Computed properties of SrGa2O4 (C2)

SrGa2O4 was built from SrAl2O4 (C2) by replacing Al by Ga.

How was it computed?
We optimised the atoms and lattice with plane-wave r2SCAN in our DFT code, keeping the symmetry. We then ran the hybrid HSE06 (VASP) on the result. For comparison we relaxed it with PBEsol (our DFT code).

Computing times, on virtual CPUs of a shared AMD EPYC server
Method | k-points | One run
r2SCAN (our DFT code) | 6×6×3 | 95 s on 1 CPU
PBEsol (our DFT code) | 6×6×3 | 66 s on 1 CPU
r2SCAN+D3(BJ) (our DFT code) | 6×6×3 | 62 s on 1 CPU
MS-B86bl (VASP) | 6×6×3 | not given
DD-RSH-CAM (VASP) | 3×3×2 | not given
HSE06 (VASP) | 3×3×2 | not given
HSE06+BSE (VASP) | 6×6×3 | not given
One run is the wall time to compute the 14-atom cell from scratch, at fixed geometry with those k-points, plus any analysis of its bands, orbitals and charges, which differs between methods. One run of DD-RSH-CAM (VASP) leaves out the run for its permittivity. The time of a method with +BSE in its name includes its semilocal bands and screening, but not the run whose gap it borrows.

Where are the atoms?
The crystal is monoclinic, C2 (No. 5), with a = 9.120 Å, b = 5.237 Å, c = 8.529 Å, β = 93.3°. Its sites are O 2a (0, 0.693, 0), 2b (0, 0.279, 1/2), 4c (0.323, 0.141, 0.262), 4c (0.335, 0.688, 0.035), 4c (0.315, 0.231, 0.590); Ga 4c (0.168, 0.469, 0.549), 4c (0.331, 0.035, 0.056); Sr 4c (0.011, 0.996, 0.241). Sr has 5 O at 2.50 to 2.67 Å; Ga has 4 O at 1.83 to 1.86 Å.

What does the calculation predict?
Property | Method and value
Band gap (eV) | r2SCAN gives 3.61, HSE06 gives 4.70, PBEsol gives 2.94
Formation energy (eV/atom) | r2SCAN gives −2.437, PBEsol gives −2.268
Volume per atom (Å³) | r2SCAN gives 14.53, PBEsol gives 14.41
Mean static permittivity | r2SCAN gives 12.5, PBEsol gives 14.0
Bulk modulus (GPa) | PBEsol gives 69
Harmonic-mean electron mass (m_e) | r2SCAN gives 0.366, PBEsol gives 0.346

In r2SCAN the gap is direct; the valence edge is mainly O p. The hybrid DD-RSH-CAM in the program VASP disagrees on the band gap, giving 6.70 eV. Excitons were added by the Bethe-Salpeter equation (HSE06+BSE, in VASP), on r2SCAN bands moved rigidly to the gap of HSE06. The equation's k-mesh and limited bands can put its refractive index 5% off, or 10% near the absorption edge. HSE06's gap is often 1 to 3 eV too narrow in a wide-gap crystal, and about 1 eV in a thin film, which puts the excitons too low by as much, and an index up to 15% too high. In HSE06+BSE, the mean refractive index at 589 nm is 1.85.

What is known of its stability?
At 0 K, r2SCAN finds no imaginary vibration at the zone centre.